Relaxed structures: Ge3N4

In Ge3N4, one N atom in 16 (site 2 of 2) was replaced by Si or Sb. All runs used one cell of 28 atoms, in which the atoms and the lattice relaxed.

Ge3N4 (P63/m), relaxed in MS1 (VASP):
{"group": "P6_3/m", "cell": {"a": 8.033, "c": 3.076}, "sites": [["Ge", "6h", 0.17, 0.7637, 0.25], ["N", "2c", "1/3", "2/3", 0.25], ["N", "6h", 0.0265, 0.6967, 0.75]]}

Si substituting for N (site 2 of 2) in Ge3N4 (P63/m), 1 in 16, relaxed in r2SCAN (VASP):
{"group": "P3", "cell": {"a": 8.307, "c": 6.135}, "sites": [["Ge", "3d", 0.0939, 0.2559, 0.3362], ["Ge", "3d", 0.0971, 0.2551, 0.844], ["Ge", "3d", 0.4886, 0.4549, 0.5861], ["Ge", "3d", 0.5023, 0.4405, 0.0913], ["N", "1a", 0, 0, 0.3392], ["N", "1a", 0, 0, 0.841], ["N", "1c", "2/3", "1/3", 0.1652], ["N", "3d", 0.0064, 0.3148, 0.0879], ["N", "3d", 0.0217, 0.6429, 0.8448], ["N", "3d", 0.0426, 0.3349, 0.5924], ["N", "3d", 0.0455, 0.651, 0.329], ["Si", "1c", "2/3", "1/3", 0.4834]]}

Si substituting for N (site 2 of 2) in Ge3N4 (P63/m), 1 in 16, relaxed in PBEsol (VASP):
{"group": "P3", "cell": {"a": 8.304, "c": 6.133}, "sites": [["Ge", "3d", 0.0922, 0.2557, 0.3359], ["Ge", "3d", 0.0952, 0.2547, 0.8441], ["Ge", "3d", 0.4866, 0.4534, 0.5863], ["Ge", "3d", 0.5008, 0.4387, 0.0915], ["N", "1a", 0, 0, 0.3393], ["N", "1a", 0, 0, 0.8411], ["N", "1c", "2/3", "1/3", 0.1657], ["N", "3d", 0.003, 0.3135, 0.0878], ["N", "3d", 0.0229, 0.6445, 0.845], ["N", "3d", 0.041, 0.3349, 0.5924], ["N", "3d", 0.0472, 0.6524, 0.3291], ["Si", "1c", "2/3", "1/3", 0.4812]]}

Si substituting for N (site 2 of 2) in Ge3N4 (P63/m), 1 in 16, relaxed in MS1 (VASP):
{"group": "P3", "cell": {"a": 8.298, "c": 6.119}, "sites": [["Ge", "3d", 0.0946, 0.2562, 0.3356], ["Ge", "3d", 0.0966, 0.2554, 0.8448], ["Ge", "3d", 0.4869, 0.4552, 0.5853], ["Ge", "3d", 0.5027, 0.4409, 0.0919], ["N", "1a", 0, 0, 0.3381], ["N", "1a", 0, 0, 0.8402], ["N", "1c", "2/3", "1/3", 0.1675], ["N", "3d", 0.0061, 0.3147, 0.0882], ["N", "3d", 0.0229, 0.6432, 0.8449], ["N", "3d", 0.043, 0.3354, 0.5918], ["N", "3d", 0.0475, 0.6511, 0.3284], ["Si", "1c", "2/3", "1/3", 0.4853]]}

Sb substituting for N (site 2 of 2) in Ge3N4 (P63/m), 1 in 16, relaxed in r2SCAN (VASP):
{"group": "P-6", "cell": {"a": 8.311, "c": 6.2}, "sites": [["Ge", "3j", 0.331, 0.1322, 0], ["Ge", "3k", 0.2598, 0.1002, 0.5], ["Ge", "6l", 0.0777, 0.5742, 0.2579], ["N", "1b", 0, 0, 0.5], ["N", "2h", "1/3", "2/3", 0.2501], ["N", "3j", 0.3871, 0.379, 0], ["N", "3k", 0.0263, 0.673, 0.5], ["N", "6l", 0.3772, 0.0597, 0.2651], ["Sb", "1a", 0, 0, 0]]}

Sb substituting for N (site 2 of 2) in Ge3N4 (P63/m), 1 in 16, relaxed in PBEsol (VASP):
{"group": "P-6", "cell": {"a": 8.323, "c": 6.193}, "sites": [["Ge", "3j", 0.2604, 0.1611, 0], ["Ge", "3k", 0.334, 0.2016, 0.5], ["Ge", "6l", 0.0783, 0.5028, 0.2418], ["N", "1a", 0, 0, 0], ["N", "2h", "1/3", "2/3", 0.2501], ["N", "3j", 0.0275, 0.3517, 0], ["N", "3k", 0.3874, 0.009, 0.5], ["N", "6l", 0.3777, 0.3186, 0.2345], ["Sb", "1b", 0, 0, 0.5]]}
